Relaxed structures: BiSbTe2Se2

Hydrostatic pressure was applied to BiSbTe2Se2. The atoms and the lattice relaxed at each pressure.

BiSbTe2Se2 (Cm), relaxed in PBEsol (VASP) (doubtful: the cell's symmetry or starting geometry may have kept it from a lower structure):
{"group": "Cm", "cell": {"a": 16.384, "b": 4.244, "c": 5.908, "beta": 110.45}, "sites": [["Bi", "2a", 0.3404, 0.5, 0.7613], ["Sb", "2a", 0.1604, 0, 0.2444], ["Se", "2a", 0.2107, 0, 0.7152], ["Se", "2a", 0.2827, 0.5, 0.2717], ["Te", "2a", 0.0271, 0.5, 0.2562], ["Te", "2a", 0.4787, 0, 0.7512]]}

BiSbTe2Se2 (Cm), relaxed in r2SCAN (GPAW):
{"group": "Cm", "cell": {"a": 16.736, "b": 4.297, "c": 6.136, "beta": 110.83}, "sites": [["Bi", "2a", 0.3383, 0.5, 0.7525], ["Sb", "2a", 0.1625, 0, 0.2534], ["Se", "2a", 0.2088, 0, 0.7011], ["Se", "2a", 0.285, 0.5, 0.286], ["Te", "2a", 0.0291, 0.5, 0.2445], ["Te", "2a", 0.4763, 0, 0.7624]]}

BiSbTe2Se2 (Cm), at 0.5 GPa, relaxed in PBEsol (VASP) (doubtful: the cell's symmetry or starting geometry may have kept it from a lower structure):
{"group": "Cm", "cell": {"a": 15.626, "b": 4.227, "c": 5.869, "beta": 105.05}, "sites": [["Bi", "2a", 0.3338, 0.5, 0.7537], ["Sb", "2a", 0.1659, 0, 0.2455], ["Se", "2a", 0.1987, 0, 0.7062], ["Se", "2a", 0.2942, 0.5, 0.2723], ["Te", "2a", 0.0266, 0.5, 0.2587], ["Te", "2a", 0.4808, 0, 0.7636]]}

BiSbTe2Se2 (Cm), at 0.5 GPa, relaxed in r2SCAN (GPAW):
{"group": "Cm", "cell": {"a": 16.403, "b": 4.278, "c": 6.071, "beta": 109.93}, "sites": [["Bi", "2a", 0.3386, 0.5, 0.7534], ["Sb", "2a", 0.1623, 0, 0.253], ["Se", "2a", 0.2072, 0, 0.7031], ["Se", "2a", 0.2865, 0.5, 0.2839], ["Te", "2a", 0.0266, 0.5, 0.2454], ["Te", "2a", 0.4787, 0, 0.7612]]}

BiSbTe2Se2 (Cm), at 1 GPa, relaxed in PBEsol (VASP) (doubtful: the cells may differ in a second way, such as a distortion that only some of them made, so their differences needn't come from the stated change):
{"group": "Cm", "cell": {"a": 14.701, "b": 4.185, "c": 5.787, "beta": 95.54}, "sites": [["Bi", "2a", 0.1792, 0, 0.2395], ["Sb", "2a", 0.3205, 0.5, 0.7571], ["Se", "2a", 0.1842, 0, 0.7339], ["Se", "2a", 0.3217, 0.5, 0.2944], ["Te", "2a", 0.0241, 0.5, 0.2274], ["Te", "2a", 0.4703, 0, 0.7476]]}

BiSbTe2Se2 (Cm), at 1.5 GPa, relaxed in PBEsol (VASP) (doubtful: the cells may differ in a second way, such as a distortion that only some of them made, so their differences needn't come from the stated change):
{"group": "Cm", "cell": {"a": 14.873, "b": 4.022, "c": 5.982, "beta": 111.14}, "sites": [["Bi", "2a", 0.1473, 0, 0.2336], ["Sb", "2a", 0.3489, 0.5, 0.7528], ["Se", "2a", 0.2142, 0, 0.7324], ["Se", "2a", 0.2934, 0.5, 0.2798], ["Te", "2a", 0.0077, 0.5, 0.7517], ["Te", "2a", 0.4885, 0, 0.2497]]}

BiSbTe2Se2 (Cm), at 1.5 GPa, relaxed in r2SCAN (GPAW):
{"group": "Cm", "cell": {"a": 15.277, "b": 4.114, "c": 6.075, "beta": 110.92}, "sites": [["Bi", "2a", 0.3521, 0.5, 0.7537], ["Sb", "2a", 0.1518, 0, 0.2611], ["Se", "2a", 0.2103, 0, 0.7173], ["Se", "2a", 0.2822, 0.5, 0.272], ["Te", "2a", 0.0003, 0.5, 0.2562], ["Te", "2a", 0.0033, 0.5, 0.7397]]}
